Relaxed structures: Ti2PdNi3Al2

Shear strain was applied to Ti2PdNi3Al2 between [001] and [100]. The strain is the decrease of the right angle between them, in hundredths of a radian. Indices refer to the conventional cell of the ordered crystal (P-4m2). On the cubic axes of the simpler crystal in which Ni and Pd aren't told apart, [001] is of the type <100> and [100] is of the type <110>. Only the atoms relaxed in the strained cells.

Ti2PdNi3Al2 (P-4m2), relaxed in AM05 (VASP):
{"group": "P-4m2", "cell": {"a": 4.179, "c": 5.95}, "sites": [["Al", "2g", 0, 0.5, 0.7555], ["Ni", "1a", 0, 0, 0], ["Ni", "1b", 0.5, 0.5, 0], ["Ni", "1c", 0.5, 0.5, 0.5], ["Pd", "1d", 0, 0, 0.5], ["Ti", "2g", 0, 0.5, 0.2363]]}

Ti2PdNi3Al2 (P-4m2), relaxed in SCAN+rVV10 (VASP):
{"group": "P-4m2", "cell": {"a": 4.166, "c": 5.948}, "sites": [["Al", "2g", 0, 0.5, 0.7529], ["Ni", "1a", 0, 0, 0], ["Ni", "1b", 0.5, 0.5, 0], ["Ni", "1c", 0.5, 0.5, 0.5], ["Pd", "1d", 0, 0, 0.5], ["Ti", "2g", 0, 0.5, 0.2337]]}

Ti2PdNi3Al2 (P-4m2), relaxed in HSEsol+SOC (our DFT code):
{"group": "P-4m2", "cell": {"a": 4.155, "c": 5.938}, "sites": [["Al", "2g", 0, 0.5, 0.7567], ["Ni", "1a", 0, 0, 0], ["Ni", "1b", 0.5, 0.5, 0], ["Ni", "1c", 0.5, 0.5, 0.5], ["Pd", "1d", 0, 0, 0.5], ["Ti", "2g", 0, 0.5, 0.2352]]}

Ti2PdNi3Al2 (P-4m2), +1.5% shear strain between [001] and [100], relaxed in r2SCAN (our DFT code):
{"group": "Pm", "cell": {"a": 4.199, "b": 4.199, "c": 5.969, "beta": 90.86}, "sites": [["Al", "1a", 0.4995, 0, 0.7553], ["Al", "1b", 0.0021, 0.5, 0.2445], ["Ni", "1a", 0.9903, 0, 0.0008], ["Ni", "1b", 0.497, 0.5, 0.5008], ["Ni", "1b", 0.51, 0.5, 0.9991], ["Pd", "1a", 0.0014, 0, 0.4996], ["Ti", "1a", 0.4974, 0, 0.2358], ["Ti", "1b", 0.0022, 0.5, 0.764]]}

Ti2PdNi3Al2 (P-4m2), +1.5% shear strain between [001] and [100], relaxed in PBEsol (our DFT code):
{"group": "Pm", "cell": {"a": 4.182, "b": 4.181, "c": 5.95, "beta": 90.86}, "sites": [["Al", "1a", 0.4995, 0, 0.7552], ["Al", "1b", 0.002, 0.5, 0.2447], ["Ni", "1a", 0.9915, 0, 0.0007], ["Ni", "1b", 0.4977, 0.5, 0.5006], ["Ni", "1b", 0.5086, 0.5, 0.9992], ["Pd", "1a", 0.0011, 0, 0.4997], ["Ti", "1a", 0.4975, 0, 0.2358], ["Ti", "1b", 0.002, 0.5, 0.7641]]}

Ti2PdNi3Al2 (P-4m2), +1.5% shear strain between [001] and [100], relaxed in HSE06 (our DFT code):
{"group": "Pm", "cell": {"a": 4.191, "b": 4.191, "c": 5.98, "beta": 90.86}, "sites": [["Al", "1a", 0.4987, 0, 0.7562], ["Al", "1b", 0.0038, 0.5, 0.244], ["Ni", "1a", 0.9789, 0, 0.9996], ["Ni", "1b", 0.4915, 0.5, 0.4962], ["Ni", "1b", 0.5225, 0.5, 0.0024], ["Pd", "1a", 0.004, 0, 0.5013], ["Ti", "1a", 0.4953, 0, 0.2342], ["Ti", "1b", 0.0052, 0.5, 0.7661]]}

Ti2PdNi3Al2 (P-4m2), +1.5% shear strain between [001] and [100], relaxed in HSEsol+SOC (our DFT code):
{"group": "Pm", "cell": {"a": 4.156, "b": 4.156, "c": 5.935, "beta": 90.86}, "sites": [["Al", "1a", 0.4988, 0, 0.7562], ["Al", "1b", 0.0038, 0.5, 0.244], ["Ni", "1a", 0.9793, 0, 0.9997], ["Ni", "1b", 0.4916, 0.5, 0.4965], ["Ni", "1b", 0.5222, 0.5, 0.0023], ["Pd", "1a", 0.004, 0, 0.5012], ["Ti", "1a", 0.4953, 0, 0.234], ["Ti", "1b", 0.0051, 0.5, 0.7662]]}

Ti2PdNi3Al2 (P-4m2), +3% shear strain between [001] and [100], relaxed in r2SCAN (our DFT code):
{"group": "Pm", "cell": {"a": 4.199, "b": 4.199, "c": 5.969, "beta": 91.72}, "sites": [["Al", "1a", 0.4996, 0, 0.7548], ["Al", "1b", 0.0034, 0.5, 0.2447], ["Ni", "1a", 0.9849, 0, 0.0025], ["Ni", "1b", 0.4959, 0.5, 0.5024], ["Ni", "1b", 0.5154, 0.5, 0.9972], ["Pd", "1a", 0.0019, 0, 0.4988], ["Ti", "1a", 0.4954, 0, 0.2351], ["Ti", "1b", 0.0035, 0.5, 0.7645]]}

Ti2PdNi3Al2 (P-4m2), +3% shear strain between [001] and [100], relaxed in PBEsol (our DFT code):
{"group": "Pm", "cell": {"a": 4.182, "b": 4.181, "c": 5.951, "beta": 91.72}, "sites": [["Al", "1a", 0.4995, 0, 0.7547], ["Al", "1b", 0.0034, 0.5, 0.2449], ["Ni", "1a", 0.986, 0, 0.0023], ["Ni", "1b", 0.4966, 0.5, 0.502], ["Ni", "1b", 0.5142, 0.5, 0.9975], ["Pd", "1a", 0.0015, 0, 0.499], ["Ti", "1a", 0.4955, 0, 0.2352], ["Ti", "1b", 0.0034, 0.5, 0.7645]]}

Ti2PdNi3Al2 (P-4m2), +3% shear strain between [001] and [100], relaxed in HSE06 (our DFT code):
{"group": "Pm", "cell": {"a": 4.191, "b": 4.191, "c": 5.98, "beta": 91.72}, "sites": [["Al", "1a", 0.4998, 0, 0.7555], ["Al", "1b", 0.004, 0.5, 0.2439], ["Ni", "1a", 0.9778, 0, 0.0033], ["Ni", "1b", 0.4918, 0.5, 0.5033], ["Ni", "1b", 0.523, 0.5, 0.996], ["Pd", "1a", 0.0043, 0, 0.4986], ["Ti", "1a", 0.4944, 0, 0.2335], ["Ti", "1b", 0.0049, 0.5, 0.766]]}

Ti2PdNi3Al2 (P-4m2), +3% shear strain between [001] and [100], relaxed in HSEsol+SOC (our DFT code):
{"group": "Pm", "cell": {"a": 4.156, "b": 4.156, "c": 5.935, "beta": 91.72}, "sites": [["Al", "1a", 0.4994, 0, 0.7555], ["Al", "1b", 0.0042, 0.5, 0.244], ["Ni", "1a", 0.9773, 0, 0.0027], ["Ni", "1b", 0.4923, 0.5, 0.502], ["Ni", "1b", 0.5235, 0.5, 0.9971], ["Pd", "1a", 0.0038, 0, 0.4991], ["Ti", "1a", 0.4941, 0, 0.2334], ["Ti", "1b", 0.0053, 0.5, 0.7661]]}

Ti2PdNi3Al2 (P-4m2), +4.5% shear strain between [001] and [100], relaxed in r2SCAN (our DFT code):
{"group": "Pm", "cell": {"a": 4.2, "b": 4.199, "c": 5.97, "beta": 92.58}, "sites": [["Al", "1a", 0.4999, 0, 0.7541], ["Al", "1b", 0.0044, 0.5, 0.2451], ["Ni", "1a", 0.9805, 0, 0.0044], ["Ni", "1b", 0.4954, 0.5, 0.504], ["Ni", "1b", 0.5197, 0.5, 0.995], ["Pd", "1a", 0.0019, 0, 0.4981], ["Ti", "1a", 0.4934, 0, 0.2342], ["Ti", "1b", 0.0047, 0.5, 0.7651]]}

Ti2PdNi3Al2 (P-4m2), +4.5% shear strain between [001] and [100], relaxed in PBEsol (our DFT code):
{"group": "Pm", "cell": {"a": 4.183, "b": 4.181, "c": 5.952, "beta": 92.58}, "sites": [["Al", "1a", 0.4997, 0, 0.7541], ["Al", "1b", 0.0045, 0.5, 0.2452], ["Ni", "1a", 0.9815, 0, 0.0041], ["Ni", "1b", 0.4961, 0.5, 0.5035], ["Ni", "1b", 0.5186, 0.5, 0.9954], ["Pd", "1a", 0.0015, 0, 0.4983], ["Ti", "1a", 0.4934, 0, 0.2343], ["Ti", "1b", 0.0046, 0.5, 0.7651]]}

Ti2PdNi3Al2 (P-4m2), +4.5% shear strain between [001] and [100], relaxed in AM05 (VASP):
{"group": "Pm", "cell": {"a": 4.18, "b": 4.179, "c": 5.951, "beta": 92.58}, "sites": [["Al", "1a", 0.4999, 0, 0.7544], ["Al", "1b", 0.0041, 0.5, 0.2451], ["Ni", "1a", 0.9841, 0, 0.0033], ["Ni", "1b", 0.497, 0.5, 0.5027], ["Ni", "1b", 0.5158, 0.5, 0.9964], ["Pd", "1a", 0.0013, 0, 0.4987], ["Ti", "1a", 0.494, 0, 0.2348], ["Ti", "1b", 0.0038, 0.5, 0.7647]]}

Ti2PdNi3Al2 (P-4m2), +4.5% shear strain between [001] and [100], relaxed in SCAN+rVV10 (VASP):
{"group": "Pm", "cell": {"a": 4.164, "b": 4.163, "c": 5.956, "beta": 92.58}, "sites": [["Al", "1a", 0.5007, 0, 0.7518], ["Al", "1b", 0.0035, 0.5, 0.2474], ["Ni", "1a", 0.9758, 0, 0.0046], ["Ni", "1b", 0.4934, 0.5, 0.5038], ["Ni", "1b", 0.5244, 0.5, 0.995], ["Pd", "1a", 0.0033, 0, 0.498], ["Ti", "1a", 0.4929, 0, 0.2325], ["Ti", "1b", 0.0059, 0.5, 0.767]]}

Ti2PdNi3Al2 (P-4m2), +4.5% shear strain between [001] and [100], relaxed in HSE06 (our DFT code):
{"group": "Pm", "cell": {"a": 4.192, "b": 4.191, "c": 5.981, "beta": 92.58}, "sites": [["Al", "1a", 0.5003, 0, 0.7546], ["Al", "1b", 0.0047, 0.5, 0.2444], ["Ni", "1a", 0.9745, 0, 0.0053], ["Ni", "1b", 0.4919, 0.5, 0.505], ["Ni", "1b", 0.5261, 0.5, 0.9937], ["Pd", "1a", 0.0041, 0, 0.4978], ["Ti", "1a", 0.4927, 0, 0.2328], ["Ti", "1b", 0.0058, 0.5, 0.7664]]}

Ti2PdNi3Al2 (P-4m2), +4.5% shear strain between [001] and [100], relaxed in HSEsol+SOC (our DFT code):
{"group": "Pm", "cell": {"a": 4.157, "b": 4.156, "c": 5.936, "beta": 92.58}, "sites": [["Al", "1a", 0.5002, 0, 0.7547], ["Al", "1b", 0.0047, 0.5, 0.2444], ["Ni", "1a", 0.9747, 0, 0.0053], ["Ni", "1b", 0.4924, 0.5, 0.505], ["Ni", "1b", 0.5259, 0.5, 0.9937], ["Pd", "1a", 0.0037, 0, 0.4979], ["Ti", "1a", 0.4926, 0, 0.2327], ["Ti", "1b", 0.0058, 0.5, 0.7664]]}
